Relaxed structures from a DFT study of Si on F's site in MgF2 (P42/mnm)

They can include metastable forms and reference structures, such as a clean host or a free molecule. Learned potentials proposed many of the starting structures, and made any amorphous part.

A periodic cell (F127Mg64Si, charge +3), relaxed in r2SCAN:
192
Lattice="-9.2388 -9.2388 0 9.2388 -9.2388 0 0 -9.2388 12.1788" pbc="T T T"
F -1.389 -15.252 0.006
Mg -4.568 -13.876 0.006
Mg 0.01 -13.832 0.005
F -3.195 -12.46 0.006
F 1.418 -12.473 0.006
F 3.264 -10.696 0.004
F -1.401 -10.628 0.005
F -6.283 -10.342 0.005
Si -7.649 -9.2 0.005
Mg 0.028 -9.239 0.005
Mg 4.437 -9.198 0.004
Mg 7.259 -9.197 0.006
Mg -4.449 -9.148 0.006
F -3.17 -7.774 0.004
F 1.459 -7.843 0.004
F 6.01 -7.749 0.005
F -6.059 -6.084 0.007
F -1.365 -6.022 0.004
F 3.278 -6.043 0.006
Mg -4.629 -4.656 0.005
Mg 0.039 -4.676 0.006
F -3.246 -3.257 0.004
F 1.455 -3.203 0.004
F -1.302 -1.672 0.009
F -8.26 -10.104 1.315
F 5.788 -9.996 1.341
F -1.045 -17.6 1.484
F 0.91 -14.806 1.509
F -0.899 -12.97 1.536
F 3.694 -13.007 1.528
F -5.481 -12.943 1.499
Mg 2.317 -11.571 1.534
Mg -2.286 -11.549 1.533
F -3.761 -10.175 1.501
F 0.949 -10.149 1.522
F -5.558 -8.335 1.49
F -0.885 -8.326 1.518
Mg -2.266 -6.916 1.542
Mg 2.33 -6.924 1.542
F -3.709 -5.538 1.536
F 0.982 -5.496 1.534
F -0.868 -3.793 1.542
Mg -2.284 -15.994 1.61
Mg 2.396 -16.045 1.635
F -3.696 -14.717 1.55
Mg -6.936 -11.76 1.635
Mg 6.95 -11.732 1.556
F 3.737 -8.336 1.564
F 1.384 -17.092 2.975
F -3.19 -17.029 3.039
F 1.432 -12.459 3.049
F -3.214 -12.443 3.047
F 3.323 -10.656 3
F 7.884 -10.67 2.975
F -6.082 -10.638 2.987
F -1.392 -10.63 3.039
Mg 0.02 -9.235 3.043
F -3.234 -7.849 3.021
F 1.418 -7.826 3.046
F 3.247 -6.001 3.046
Mg -0.091 -18.406 3.085
F 3.254 -15.254 3.132
F -1.345 -15.243 3.107
Mg 4.638 -13.854 3.081
Mg -4.601 -13.839 3.088
Mg 0.032 -13.829 3.074
F -7.892 -12.459 3.108
F 6.002 -12.435 3.066
Mg -4.613 -9.264 3.066
Mg 4.673 -9.21 3.073
F -1.387 -6.04 3.059
Mg 0.01 -4.684 3.093
F 0.899 -19.351 4.524
F -0.932 -17.552 4.6
F 3.687 -17.598 4.553
Mg 2.312 -16.183 4.617
Mg -2.313 -16.14 4.623
F 0.933 -14.777 4.567
F 5.554 -14.76 4.577
F -3.695 -14.746 4.58
F 8.332 -12.958 4.567
F -5.538 -12.916 4.564
F -0.894 -12.94 4.575
F 3.723 -12.934 4.577
Mg 6.959 -11.55 4.593
Mg -6.942 -11.52 4.619
Mg -2.289 -11.543 4.573
Mg 2.342 -11.53 4.557
F -3.713 -10.162 4.568
F 0.944 -10.14 4.553
F 5.59 -10.124 4.553
F -0.909 -8.339 4.56
F 3.737 -8.33 4.567
Mg -2.31 -6.945 4.568
Mg 2.334 -6.933 4.569
F 0.94 -5.535 4.595
F 1.4 -21.675 6.114
F -1.372 -19.876 6.093
F 3.231 -19.858 6.106
Mg -4.602 -18.477 6.096
Mg 0.011 -18.477 6.121
F -3.227 -17.073 6.112
F 1.409 -17.09 6.104
F 6.011 -17.074 6.081
F -5.992 -15.266 6.085
F -1.382 -15.257 6.118
F 3.246 -15.263 6.104
Mg -9.224 -13.857 6.102
Mg 0.014 -13.855 6.089
Mg -4.613 -13.843 6.098
Mg 4.628 -13.842 6.092
F -3.214 -12.443 6.092
F 1.4 -12.435 6.076
F 6.027 -12.441 6.1
F -1.372 -10.638 6.098
F 3.232 -10.618 6.083
Mg -4.602 -9.239 6.093
Mg 0.013 -9.241 6.07
F 1.412 -7.855 6.086
F -1.382 -6.019 6.074
F -0.894 -22.179 7.615
Mg -2.289 -20.78 7.619
Mg 2.34 -20.77 7.633
F -3.713 -19.398 7.626
F 0.944 -19.377 7.638
F -5.552 -17.6 7.638
F -0.907 -17.575 7.631
F 3.734 -17.567 7.619
Mg -6.926 -16.185 7.572
Mg -2.308 -16.182 7.624
Mg 2.334 -16.169 7.619
Mg 6.928 -16.141 7.568
F -8.305 -14.781 7.624
F -3.684 -14.759 7.614
F 0.94 -14.772 7.595
F 5.546 -14.746 7.609
F -0.907 -12.959 7.624
F -5.516 -12.934 7.613
F 3.703 -12.918 7.627
Mg -2.28 -11.553 7.597
Mg 2.301 -11.521 7.57
F -3.649 -10.125 7.636
F -0.931 -8.315 7.593
F 0.9 -10.116 7.665
Mg 0.032 -23.069 9.116
F -3.213 -21.683 9.143
F 1.433 -21.698 9.141
Mg -4.615 -18.503 9.126
Mg 0.018 -18.472 9.148
Mg 4.667 -18.447 9.11
F 1.418 -17.064 9.144
F 6.048 -17.035 9.15
F -5.984 -15.255 9.059
F -1.385 -15.276 9.133
F 3.25 -15.243 9.143
F 7.894 -15.244 9.085
Mg -4.602 -13.853 9.108
Mg 0.012 -13.92 9.098
Mg 4.639 -13.841 9.103
F 1.348 -12.457 9.081
F -3.236 -12.436 9.126
Mg -0.088 -9.171 9.106
F -1.394 -19.866 9.153
F 3.321 -19.896 9.189
F -7.853 -17.094 9.216
F -3.235 -17.089 9.171
F -1.354 -10.671 9.213
F 3.157 -10.64 9.202
F 3.741 -17.573 10.624
Mg -2.265 -16.153 10.648
Mg 2.332 -16.162 10.647
Mg -6.842 -16.045 10.555
Mg 6.955 -15.997 10.582
F 5.543 -14.72 10.641
F -0.865 -13.029 10.65
Mg 2.308 -11.76 10.553
Mg -2.287 -11.729 10.634
F 0.909 -24.048 10.683
F -0.898 -22.209 10.653
F 3.694 -22.244 10.661
Mg -2.286 -20.789 10.657
Mg 2.316 -20.807 10.656
F -3.761 -19.416 10.685
F 0.949 -19.384 10.666
F -5.556 -17.571 10.7
F -0.887 -17.564 10.672
F 8.196 -17.603 10.707
F -3.705 -14.773 10.653
F 0.982 -14.735 10.655
F 3.757 -12.949 10.691
F 5.794 -19.237 10.858
F 0.981 -10.106 10.875

A periodic cell (F127Mg64Si, charge -2, atomic moments summing to 0.4 μB), relaxed in r2SCAN:
192
Lattice="-9.2388 -9.2388 0 9.2388 -9.2388 0 0 -9.2388 12.1788" pbc="T T T"
F -2.077 -14.722 0.026
Mg -4.409 -13.995 0.003
Mg -0.02 -13.876 0.011
F 1.36 -12.403 0.009
F -6.004 -10.663 -0.001
F -1.373 -10.634 -0.001
F -5.774 -6.067 0.008
Mg -4.559 -4.606 -0.001
F 1.414 -3.269 0
F -3.21 -3.242 0.001
F -1.408 -1.619 0.001
Mg -0.147 -0.225 0.028
Mg -2.193 -16.207 1.45
Mg 2.342 -16.081 1.507
F -5.484 -12.987 1.501
F 3.736 -12.959 1.538
Mg -6.888 -11.605 1.511
Mg 2.307 -11.581 1.536
Mg -2.301 -11.542 1.518
F 5.525 -10.209 1.53
F -3.69 -10.126 1.523
F 0.944 -10.127 1.526
F 3.702 -8.373 1.521
F -5.531 -8.341 1.533
F -0.9 -8.35 1.525
Mg -2.293 -6.948 1.525
Mg 2.356 -6.934 1.519
F 0.936 -5.554 1.521
F -3.625 -5.501 1.546
F -0.916 -3.79 1.535
F -0.875 -12.9 1.57
Mg 6.935 -11.597 1.57
F -8.353 -10.291 1.562
F -3.812 -14.904 1.669
F -1.318 -17.998 1.77
F 1.28 -14.426 1.826
Mg 0.01 -18.525 3.04
F -1.337 -15.273 3.043
F -3.221 -12.457 3.04
F -5.99 -10.672 3.037
Mg 0.026 -9.252 3.049
Mg -4.625 -9.233 3.039
Mg 4.657 -9.244 3.035
F 1.407 -7.844 3.038
Mg 0.021 -4.652 3.049
F 1.405 -17.091 3.089
F -3.278 -17.04 3.094
F 3.353 -15.349 3.101
Mg -4.627 -13.878 3.059
Mg 4.633 -13.883 3.051
Mg 0.024 -13.806 3.089
F -7.802 -12.514 3.054
F 6.006 -12.483 3.082
F 1.34 -12.3 3.136
F 7.93 -10.833 3.13
F 3.261 -10.651 3.054
F -1.385 -10.637 3.053
F -3.213 -7.838 3.055
F -1.361 -6.065 3.055
F 3.193 -6.026 3.081
Mg -2.293 -16.175 4.532
F 0.944 -19.398 4.58
F -0.918 -17.608 4.579
F 3.716 -17.6 4.588
Mg 2.319 -16.181 4.559
F -3.679 -14.75 4.59
F 5.575 -14.758 4.586
F 0.957 -14.741 4.604
F -5.525 -12.961 4.576
F -0.926 -12.962 4.604
F 3.702 -12.972 4.571
F 8.321 -13.023 4.587
Mg -6.915 -11.559 4.551
Mg -2.306 -11.555 4.552
Mg 6.943 -11.597 4.6
Mg 2.342 -11.519 4.59
F 5.566 -10.166 4.569
F -3.684 -10.142 4.556
F 0.952 -10.104 4.597
F 3.703 -8.373 4.573
F -0.905 -8.347 4.567
Mg 2.317 -6.962 4.569
Mg -2.29 -6.939 4.578
F 0.93 -5.552 4.573
F -1.376 -19.907 6.107
Mg -4.584 -18.493 6.08
Mg 0.004 -18.478 6.073
F -3.207 -17.08 6.083
F 1.394 -17.068 6.079
F -5.985 -15.288 6.074
F -1.36 -15.296 6.07
F 3.246 -15.289 6.093
Mg -4.611 -13.869 6.089
Mg 0.024 -13.878 6.094
Mg 4.623 -13.873 6.086
F 6.002 -12.454 6.106
F -7.832 -12.446 6.069
F -3.234 -12.447 6.069
F 1.406 -12.448 6.102
F -5.968 -10.659 6.057
F -1.377 -10.662 6.068
F 3.264 -10.662 6.107
Mg -4.586 -9.246 6.091
Mg 0.007 -9.241 6.102
F -3.21 -7.837 6.091
F 1.4 -7.837 6.085
F -1.366 -6.054 6.099
Mg 0.024 -4.638 6.085
F -0.928 -22.211 7.573
Mg -2.304 -20.8 7.623
Mg 2.347 -20.744 7.574
F -3.684 -19.388 7.618
F 0.967 -19.319 7.564
F -5.521 -17.612 7.575
F -0.905 -17.588 7.61
F 3.698 -17.613 7.598
Mg -6.907 -16.185 7.604
Mg -2.286 -16.178 7.595
Mg 2.316 -16.201 7.602
Mg 6.948 -16.172 7.642
F 0.931 -14.79 7.604
F -8.272 -14.744 7.563
F -3.644 -14.745 7.58
F 5.556 -14.749 7.583
F -5.536 -12.968 7.605
F -0.913 -13.017 7.589
F 3.711 -12.96 7.6
Mg -2.289 -11.588 7.578
Mg 2.323 -11.556 7.623
F -3.673 -10.161 7.602
F 0.942 -10.158 7.598
F -0.915 -8.366 7.595
F 1.292 -21.474 9.006
F -5.83 -15.371 9.037
Mg 0.047 -23.048 9.096
F -3.218 -21.696 9.137
F -1.379 -19.881 9.121
F 3.265 -19.894 9.121
Mg -4.625 -18.468 9.132
Mg 0.034 -18.498 9.126
Mg 4.656 -18.481 9.139
F -7.822 -17.082 9.07
F -3.208 -17.078 9.115
F 1.409 -17.082 9.137
F 5.955 -17.031 9.078
F -1.359 -15.301 9.121
F 3.198 -15.265 9.094
F 7.904 -15.26 9.119
Mg -4.591 -13.876 9.119
Mg 0.021 -13.887 9.128
Mg 4.613 -13.874 9.118
F -3.221 -12.478 9.092
F 1.434 -12.507 9.123
F -1.305 -10.821 9.051
F 3.244 -10.667 9.14
Mg 0.019 -9.274 9.147
F 1.441 -23.549 10.272
F 7.921 -17.975 10.401
F 5.449 -14.884 10.514
F -0.864 -22.151 10.618
F 3.764 -22.185 10.635
Mg 2.29 -20.851 10.628
F -3.688 -19.366 10.647
F 5.531 -19.444 10.642
F -5.522 -17.567 10.638
F -0.896 -17.59 10.648
Mg -2.291 -16.19 10.648
Mg -6.866 -16.02 10.638
F -3.623 -14.742 10.631
F -0.916 -13.026 10.643
Mg -2.3 -11.591 10.609
F 0.881 -10.28 10.636
Mg -2.294 -20.785 10.657
F 0.947 -19.369 10.657
F 3.703 -17.609 10.652
Mg 2.356 -16.172 10.655
Mg 7.055 -16.182 10.725
F 0.937 -14.79 10.653
F 3.751 -12.986 10.675
Mg 2.345 -11.599 10.666
Si 0.328 -25.601 12.123
F -3.246 -21.622 12.176
F 3.231 -19.919 12.171
Mg -4.644 -18.462 12.172
Mg 0.034 -18.483 12.176
Mg 4.635 -18.52 12.173
F -3.208 -17.082 12.177
F 1.415 -17.069 12.177
F 5.977 -17.09 12.173
F -1.363 -15.308 12.176
F 3.269 -15.284 12.176
Mg 0.011 -13.893 12.177

A periodic cell (F127Mg64Si, atomic moments summing to 0.4 μB), relaxed in r2SCAN:
192
Lattice="-9.2388 -9.2388 0 9.2388 -9.2388 0 0 -9.2388 12.1788" pbc="T T T"
F -1.459 -15.311 0.008
Mg 0.005 -13.9 0.017
F -3.223 -12.464 0.001
F -1.376 -10.667 0.002
F 3.208 -10.683 0.004
Mg 0.006 -9.251 0.001
Mg 4.551 -9.288 0.001
Mg -4.61 -9.222 0.001
F 1.41 -7.851 0.004
F -3.192 -7.844 0.007
F -1.39 -6.027 0
F 3.215 -6.014 0.004
F 1.405 -3.216 0.024
Si -8.216 -8.47 0.169
F -3.777 -14.714 1.502
F -0.933 -12.986 1.525
F 3.708 -12.965 1.537
F -5.551 -12.927 1.542
Mg -2.307 -11.557 1.52
Mg 2.295 -11.58 1.531
Mg -6.904 -11.523 1.514
F -3.695 -10.161 1.519
F 0.919 -10.162 1.52
F 5.542 -10.141 1.517
F -8.103 -9.951 1.541
F -0.897 -8.339 1.52
F 3.716 -8.327 1.5
Mg -2.295 -6.935 1.526
Mg 2.303 -6.927 1.524
F -3.704 -5.532 1.54
F 0.919 -5.527 1.525
F -0.934 -3.755 1.52
Mg 2.41 -16.101 1.592
Mg -2.423 -16.04 1.634
F 0.944 -14.718 1.56
Mg 6.885 -11.642 1.554
F -5.409 -8.275 1.586
F -1.401 -17.672 1.861
F -3.231 -12.459 3.043
F -7.859 -12.414 3.022
F -1.392 -10.654 3.04
F 7.907 -10.728 3.025
F 3.23 -10.647 3.031
Mg 0.004 -9.248 3.042
F 1.404 -7.845 3.036
F -1.382 -6.019 3.043
F 3.217 -6.022 3.046
Mg 0.01 -4.613 3.044
Mg -0.019 -18.434 3.052
F 1.38 -17.026 3.146
F -3.418 -16.92 3.12
F -1.423 -15.219 3.089
F 3.247 -15.231 3.118
Mg 4.631 -13.855 3.066
Mg -4.655 -13.832 3.071
Mg 0.008 -13.848 3.072
F 6.003 -12.459 3.082
F 1.393 -12.447 3.061
F -5.98 -10.649 3.059
Mg -4.581 -9.247 3.064
Mg 4.601 -9.226 3.057
F -3.18 -7.849 3.058
F 5.564 -10.122 4.548
F 0.904 -19.367 4.562
F -0.958 -17.575 4.597
F 3.72 -17.566 4.574
Mg -2.339 -16.153 4.604
Mg 2.318 -16.16 4.616
F 5.548 -14.762 4.575
F -3.713 -14.721 4.583
F 0.919 -14.749 4.592
F 8.333 -12.961 4.571
F -5.566 -12.945 4.58
F -0.916 -12.945 4.579
F 3.714 -12.938 4.572
Mg -2.313 -11.556 4.564
Mg -6.943 -11.527 4.564
Mg 2.314 -11.542 4.574
Mg 6.96 -11.54 4.576
F -3.696 -10.152 4.582
F 0.916 -10.148 4.559
F 3.667 -8.364 4.585
F -0.907 -8.334 4.557
Mg -2.294 -6.926 4.562
Mg 2.303 -6.938 4.568
F 0.927 -5.519 4.559
F 1.39 -21.685 6.085
F -1.376 -19.886 6.098
Mg 0.002 -18.472 6.095
Mg 4.614 -18.477 6.09
F -3.239 -17.069 6.106
F 1.394 -17.076 6.11
F 6.006 -17.07 6.071
F -6.019 -15.272 6.087
F -1.404 -15.254 6.099
F 3.232 -15.254 6.117
Mg -9.229 -13.862 6.089
Mg -4.639 -13.855 6.098
Mg -0.001 -13.853 6.1
Mg 4.628 -13.844 6.083
F -3.243 -12.453 6.084
F 1.397 -12.455 6.085
F 6.033 -12.448 6.08
F -6.02 -10.641 6.09
F -1.406 -10.648 6.077
F 3.236 -10.647 6.084
Mg -0.011 -9.243 6.079
Mg 4.624 -9.247 6.09
F 1.381 -7.836 6.078
F -1.388 -6.021 6.08
F -0.89 -22.191 7.613
Mg -2.291 -20.804 7.613
Mg 2.307 -20.788 7.61
F -3.677 -19.399 7.59
F 0.916 -19.39 7.619
F -5.522 -17.587 7.613
F -0.905 -17.573 7.618
F 3.67 -17.593 7.602
Mg -6.935 -16.198 7.601
Mg -2.303 -16.169 7.617
Mg 2.305 -16.172 7.624
Mg 6.912 -16.165 7.577
F -8.318 -14.774 7.605
F -3.714 -14.776 7.606
F 0.896 -14.796 7.603
F 5.536 -14.73 7.6
F -5.549 -12.956 7.612
F -0.922 -12.961 7.613
F 3.715 -12.931 7.582
Mg -2.325 -11.559 7.589
Mg 2.303 -11.538 7.609
F 0.902 -10.152 7.568
F -3.717 -10.138 7.614
F -0.942 -8.34 7.584
Mg 0.023 -23.12 9.133
F -3.216 -21.704 9.137
F 1.401 -21.716 9.137
F -1.379 -19.901 9.142
F 3.222 -19.889 9.148
Mg -4.572 -18.513 9.118
Mg 0.004 -18.485 9.137
Mg 4.603 -18.472 9.123
F -7.854 -17.08 9.112
F -3.18 -17.099 9.12
F 1.405 -17.086 9.149
F 5.849 -16.947 9.07
F -6.024 -15.262 9.108
F -1.393 -15.269 9.137
F 3.218 -15.26 9.139
F 7.806 -15.203 9.081
Mg -4.635 -13.883 9.122
Mg 0.01 -13.875 9.126
Mg 4.581 -13.824 9.107
F 1.463 -12.564 9.079
F -3.263 -12.488 9.096
F -1.46 -10.688 9.107
F 3.269 -10.666 9.113
Mg -0.02 -9.271 9.123
F 7.937 -17.587 10.324
F 0.854 -10.374 10.386
Mg 6.823 -16.022 10.541
F 3.706 -22.203 10.648
F -5.391 -17.532 10.599
Mg -6.83 -16.206 10.638
F -3.708 -14.782 10.644
F -0.926 -12.998 10.644
F 3.682 -12.934 10.644
Mg -2.349 -11.651 10.605
Mg 2.284 -11.558 10.623
F 0.898 -24.086 10.682
F -0.911 -22.24 10.668
Mg -2.295 -20.806 10.66
Mg 2.299 -20.816 10.654
F -3.677 -19.405 10.666
F 0.92 -19.4 10.659
F 5.542 -19.381 10.67
F -0.898 -17.58 10.661
F 3.712 -17.572 10.679
Mg -2.301 -16.181 10.656
Mg 2.305 -16.167 10.662
F 0.913 -14.776 10.665
F 5.462 -14.71 10.674
F 3.241 -24.467 12.174
F 1.389 -21.722 12.175
F -5.995 -19.883 12.153
Mg 7.896 -18.179 12.151
F 6.113 -17.177 12.164
Mg -4.622 -13.878 12.177
Mg 0.007 -13.86 12.177
Mg 4.553 -13.79 12.178
F -3.268 -12.502 12.175
F -1.538 -10.788 12.176

A periodic cell (F127Mg64Si, charge +2, atomic moments summing to 0.5 μB), relaxed in r2SCAN:
192
Lattice="-9.2388 -9.2388 0 9.2388 -9.2388 0 0 -9.2388 12.1788" pbc="T T T"
F -1.382 -15.312 0.001
F 5.97 -12.5 0
F -1.359 -10.67 -0.001
F 3.269 -10.71 0
Mg 7.403 -9.135 0.001
F 1.456 -7.863 -0.001
F -3.203 -7.836 -0.001
Mg -4.627 -4.676 -0.001
F -1.337 -1.676 0
F -8.181 -10.016 1.342
F 5.775 -10.014 1.361
F 0.927 -14.832 1.51
F -3.715 -14.706 1.523
F -5.513 -12.973 1.523
F -0.895 -13 1.522
F 3.701 -13.016 1.523
Mg 6.932 -11.725 1.548
Mg -6.854 -11.619 1.526
Mg -2.279 -11.56 1.522
Mg 2.325 -11.589 1.526
F -3.693 -10.165 1.52
F 0.96 -10.166 1.515
F 3.737 -8.352 1.54
F -5.519 -8.341 1.521
F -0.879 -8.348 1.511
Mg -2.275 -6.949 1.52
Mg 2.333 -6.932 1.529
F -3.701 -5.551 1.528
F 0.971 -5.523 1.519
F -0.901 -3.806 1.527
Mg 2.419 -16.111 1.605
Mg -2.33 -15.985 1.628
F -1.171 -17.596 1.67
F 1.375 -17.09 2.996
F -3.205 -12.459 3.042
F 1.437 -12.471 3.046
F -7.865 -12.405 3.012
F -1.363 -10.66 3.035
F 3.32 -10.671 2.999
F 7.897 -10.703 2.984
F -6.024 -10.636 3.02
Mg -4.586 -9.258 3.05
Mg 0.029 -9.25 3.031
F -3.209 -7.846 3.031
F 1.426 -7.844 3.036
F -1.367 -6.039 3.036
F 3.256 -6.03 3.043
Mg -0.068 -18.445 3.107
F -3.265 -16.987 3.071
F 3.251 -15.269 3.111
F -1.363 -15.233 3.112
Mg 0.041 -13.85 3.065
Mg 4.638 -13.876 3.066
Mg -4.617 -13.839 3.076
F 5.994 -12.448 3.063
Mg 4.662 -9.217 3.064
Mg 0.038 -4.652 3.053
F 0.909 -19.364 4.544
F 8.348 -12.96 4.55
F 0.956 -10.151 4.545
F 5.596 -10.125 4.543
F -0.895 -8.347 4.547
Mg -2.287 -6.941 4.547
F -0.938 -17.569 4.605
F 3.705 -17.597 4.552
Mg 2.317 -16.195 4.601
Mg -2.313 -16.143 4.624
F 0.94 -14.783 4.569
F 5.561 -14.767 4.568
F -3.692 -14.74 4.579
F 3.725 -12.953 4.567
F -5.54 -12.937 4.567
F -0.879 -12.95 4.574
Mg -2.281 -11.556 4.562
Mg 6.96 -11.561 4.581
Mg -6.93 -11.534 4.573
Mg 2.35 -11.543 4.561
F -3.686 -10.161 4.566
F 3.724 -8.351 4.573
Mg 2.334 -6.94 4.561
F 0.956 -5.522 4.565
F 1.408 -21.682 6.089
F -1.367 -19.89 6.086
Mg -4.594 -18.484 6.095
Mg 0.014 -18.487 6.123
F -3.218 -17.071 6.114
F 1.405 -17.092 6.098
F -5.993 -15.273 6.08
F -1.371 -15.258 6.116
F 3.248 -15.276 6.096
Mg -9.214 -13.86 6.082
Mg 0.029 -13.859 6.093
Mg 4.63 -13.854 6.083
Mg -4.612 -13.849 6.094
F -3.206 -12.452 6.087
F 6.033 -12.453 6.087
F 1.415 -12.444 6.086
F -1.365 -10.652 6.089
F -5.997 -10.639 6.088
F 3.249 -10.639 6.087
Mg 0.019 -9.251 6.053
Mg -4.596 -9.249 6.081
F 1.408 -7.852 6.078
F -3.218 -7.837 6.062
F -1.371 -6.024 6.06
F -0.883 -22.191 7.603
Mg -2.284 -20.795 7.613
Mg 2.343 -20.781 7.614
F -3.686 -19.398 7.609
F 0.949 -19.389 7.63
F -5.533 -17.595 7.625
F -0.896 -17.582 7.63
F 3.722 -17.592 7.602
Mg -6.921 -16.193 7.575
Mg -2.287 -16.174 7.63
Mg 2.334 -16.181 7.615
Mg 6.927 -16.15 7.552
F -8.302 -14.784 7.605
F -3.68 -14.764 7.606
F 0.956 -14.763 7.611
F 5.549 -14.746 7.597
F -0.885 -12.959 7.626
F -5.516 -12.947 7.609
F 3.702 -12.941 7.608
Mg -2.275 -11.562 7.593
Mg 2.316 -11.534 7.602
F -3.645 -10.131 7.631
F 0.914 -10.128 7.631
F -0.933 -8.334 7.572
Mg 0.039 -23.092 9.112
F -3.205 -21.698 9.134
F 1.435 -21.711 9.131
F -1.365 -19.9 9.14
Mg -4.583 -18.496 9.126
Mg 0.025 -18.489 9.146
Mg 4.66 -18.46 9.11
F -3.209 -17.082 9.143
F 1.425 -17.085 9.138
F 5.974 -16.992 9.106
F -5.992 -15.264 9.067
F -1.37 -15.274 9.142
F 3.258 -15.272 9.134
F 7.874 -15.237 9.064
Mg -4.603 -13.873 9.108
Mg 0.038 -13.891 9.124
Mg 4.624 -13.842 9.099
F -3.239 -12.45 9.112
Mg -0.064 -9.212 9.071
F 3.312 -19.909 9.175
F -7.862 -17.093 9.178
F 1.38 -12.411 9.16
F -1.344 -10.703 9.191
F 3.218 -10.636 9.156
F 8.068 -17.599 10.507
F 3.736 -17.593 10.634
Mg 2.332 -16.173 10.646
Mg -6.822 -16.112 10.571
Mg 6.909 -15.988 10.55
F -3.704 -14.789 10.649
Mg -2.308 -11.723 10.63
Mg 2.385 -11.621 10.648
F 0.924 -24.075 10.669
F -0.897 -22.239 10.654
F 3.705 -22.247 10.653
Mg -2.279 -20.799 10.654
Mg 2.322 -20.826 10.651
F -3.69 -19.403 10.656
F 0.959 -19.403 10.661
F -5.516 -17.578 10.653
F -0.88 -17.585 10.665
Mg -2.277 -16.186 10.656
F 0.971 -14.763 10.657
F 5.526 -14.706 10.653
F -0.898 -13.04 10.651
F 3.727 -12.974 10.651
F 5.769 -19.257 10.812
F 1.053 -10.017 10.829
Mg -4.616 -23.078 12.177
Mg 0.022 -23.115 12.177
F -3.205 -21.697 12.177
F 1.421 -21.735 12.177
F -6.001 -19.879 12.174
Mg -4.557 -18.482 12.177
Mg 0.032 -18.496 12.177
Mg 4.479 -18.469 12.177
Si -8.281 -18.14 12.177
F 6.032 -17.026 12.174
F -6.043 -15.321 12.177
F -1.369 -15.282 12.177
F 3.275 -15.293 12.176
Mg 0.041 -13.903 12.177
F 1.404 -12.43 12.176

A periodic cell (F51Mg26Si, charge -3), relaxed in r2SCAN:
78
Lattice="9.2388 0 -3.0447 0 4.6194 -9.1341 4.6194 9.2388 0" pbc="T T T"
F 8.238 10.044 -10.861
F 10.208 12.977 -10.753
F 8.246 5.494 -10.679
Mg 6.913 6.922 -10.684
F 10.144 8.368 -10.611
Mg 11.61 11.586 -10.629
Mg 4.621 4.584 -9.217
Mg 9.283 4.658 -9.22
F 3.217 8.056 -9.164
Mg 4.682 9.312 -9.153
Mg 9.084 9.464 -9.172
F 6.077 10.659 -9.167
F 8.469 11.763 -9.23
F 6.071 5.999 -9.131
F 7.792 7.883 -9.15
F 10.73 10.604 -9.136
F 7.626 3.392 -9.043
F 10.607 6.113 -9.001
Si 2.195 4.942 -8.948
Mg 6.906 11.798 -7.673
F 5.49 3.786 -7.551
F 8.372 5.58 -7.628
Mg 6.888 6.911 -7.589
Mg 2.446 7.009 -7.553
Mg 11.492 7.052 -7.62
F 5.601 8.428 -7.62
F 10.032 8.406 -7.64
F 3.723 10.167 -7.629
F 13.004 10.281 -7.62
Mg 11.495 11.603 -7.613
F 8.201 10.138 -7.498
F 4.985 12.398 -7.344
F 4.232 6.282 -7.118
F 7.824 3.276 -6.11
Mg 9.262 4.628 -6.124
Mg 4.608 4.748 -6.077
F 10.65 6.023 -6.113
F 7.825 7.848 -6.065
F 12.273 7.993 -6.144
Mg 4.657 9.311 -6.104
Mg 9.19 9.267 -6.113
F 10.627 10.666 -6.118
F 3.252 3.288 -6.009
F 6.297 5.866 -5.974
F 3.089 8.131 -5.973
F 6.117 10.596 -6.017
F 12.942 10.178 -4.679
Mg 2.337 2.351 -4.567
Mg 6.959 2.353 -4.62
F 0.889 3.716 -4.592
F 5.512 3.712 -4.556
F 10.169 3.654 -4.621
F 8.464 5.554 -4.562
Mg 11.528 6.919 -4.613
F 5.505 8.289 -4.616
F 10.101 8.294 -4.633
F 8.399 10.21 -4.584
F 3.732 5.657 -4.506
Mg 6.999 6.917 -4.519
F 6.209 1.328 -3.186
F 1.457 1.381 -3.128
F 7.866 3.197 -3.093
F 3.173 3.349 -3.079
Mg 9.317 4.547 -3.065
Mg 4.642 4.677 -3.05
F 6.097 5.988 -3.082
F 7.868 7.923 -3.076
F 12.301 7.856 -3.11
Mg 13.722 9.124 -3.137
Mg 4.627 9.262 -3.104
Mg 9.328 9.276 -3.115
F 10.675 5.994 -3.049
F 4.195 1.327 -1.84
F 5.13 7.962 -1.805
F 5.551 3.739 -1.554
Mg 2.45 2.203 -1.483
F 3.735 5.592 -1.549
Mg 6.953 7.187 -1.428
